Relaxed structures: SiO2

Films of SiO2 with (010) faces were cut to different thicknesses. Each has the bulk's composition, and bare surfaces. The in-plane lattice was held at the bulk's, and all atoms relaxed.

SiO2 (Cc), relaxed in LDA (VASP):
{"group": "Cc", "cell": {"a": 5.075, "b": 8.553, "c": 8.228, "beta": 92.28}, "sites": [["O", "4a", 0.108, 0.3294, 0.5247], ["O", "4a", 0.1365, 0.4344, 0.8257], ["O", "4a", 0.2796, 0.2804, 0.233], ["O", "4a", 0.2813, 0.1482, 0.7648], ["Si", "4a", 0.0746, 0.2838, 0.7118], ["Si", "4a", 0.0772, 0.3807, 0.3376]]}

The (010) surface of SiO2 (Cc), 4.3 Å film, relaxed in LDA (VASP):
12
Lattice="8.2281 -0.0011 0 -0.2004 5.0716 0 0 0 16.156" pbc="T T F"
O 5.544 1.078 6.967
O 2.091 3.643 6.966
O 7.932 2.358 7.369
Si 6.425 2.147 7.888
Si 1.211 2.573 7.888
O 1.813 1.093 8.078
O 5.827 3.628 8.078
Si 5.425 0.037 8.268
Si 2.211 4.683 8.268
O 3.718 4.894 8.787
O 6.305 1.106 9.19
O 1.33 3.615 9.189

The (010) surface of SiO2 (Cc), 12.8 Å film, relaxed in LDA (VASP):
36
Lattice="8.2281 -0.0011 0 -0.2004 5.0716 0 0 0 24.7103" pbc="T T F"
O 5.028 1.81 6.676
O 7.795 2.045 7.095
O 1.779 3.672 7.264
Si 1.056 2.279 7.432
Si 6.148 2.153 7.666
O 1.997 1.124 7.912
O 6.274 3.655 8.329
Si 2.295 4.727 8.418
O 3.841 4.684 8.698
O 6.266 1.137 8.983
Si 5.414 4.743 9.128
O 1.411 4.293 9.7
O 5.417 4.374 10.719
Si 1.223 4.603 11.29
O 1.909 1.049 11.539
O 7.903 4.404 11.649
Si 6.348 4.626 12.004
O 2.142 3.587 12.131
O 6.356 1.051 12.579
Si 2.334 2.09 12.706
O 3.889 1.869 13.062
O 5.923 3.584 13.172
Si 5.437 2.066 13.421
O 1.403 1.839 13.991
O 5.625 1.756 15.011
Si 1.4 2.208 15.582
O 2.052 3.674 15.727
O 8.056 2.148 16.012
Si 6.509 2.19 16.292
O 2.261 1.12 16.381
O 6.011 3.659 16.798
Si 1.934 4.689 17.044
Si 5.07 4.814 17.278
O 5.993 1.136 17.446
O 3.581 4.581 17.615
O 0.814 4.346 18.034
